Computed properties of Mg5In6Al (Immm)

The starting structure is a calculated one from the Alexandria database (agm006113543).

We optimised the atoms and lattice with plane-wave r2SCAN in our DFT code, keeping the symmetry. For comparison we relaxed it with PBEsol (our DFT code) and the machine-learned potential PET-OMAD-S.

Computing times, on virtual CPUs of a shared AMD EPYC server
Method | k-points | One run
r2SCAN (our DFT code) | 7×7×7 | 1.7 min on 1 CPU
r2SCAN (VASP) | 7×7×7 | not given
PBEsol (our DFT code) | 7×7×7 | 84 s on 1 CPU
r2SCAN+rVV10 (our DFT code) | 7×7×7 | 44 s on 2 CPUs
HSE06 (our DFT code) | 7×7×7 | 69 s on 16 CPUs
PET-OMAD-S | n/a | under 1 s on 1 CPU
One run is the wall time to compute the 12-atom cell from scratch, at fixed geometry with those k-points, plus any analysis of its bands, orbitals and charges, which differs between methods.

The density of states is a broadened average over interpolated bands, and can be 20% or more from the value at the Fermi level itself.

The crystal is orthorhombic (Immm). Its primitive cell in POSCAR format:
Mg5In6Al
1.0
4.5376 0 0
-2.2688 4.362 6.8032
2.2688 -4.362 6.8032
Mg Al In
5 1 6
Direct
0 0 0
0 0.3402 0.3402
0 0.6598 0.6598
0.5 0.1687 0.1687
0.5 0.8313 0.8313
0.5 0.5 0.5
0.2513 0.7513 0.2487
0.7487 0.2487 0.7513
0.2503 0.4169 0.9163
0.7497 0.5831 0.0837
0.7497 0.9163 0.4169
0.2503 0.0837 0.5831

At 0 K, PBEsol finds no imaginary vibration at the zone centre.

Formation energy (eV/atom): r2SCAN gives −0.079, PBEsol gives −0.078, PET-OMAD-S gives −0.076
Volume per atom (Å³): r2SCAN gives 22.44, PBEsol gives 22.23, PET-OMAD-S gives 22.19
Bulk modulus (GPa): PBEsol gives 46, PET-OMAD-S gives 43
Density of states within 0.4 eV of E_F (states/eV per atom): r2SCAN gives 0.38, PBEsol gives 0.41
Highest phonon at Γ (cm⁻¹): PBEsol gives 205, PET-OMAD-S gives 201

It has no band gap in r2SCAN. It has none in HSE06 either.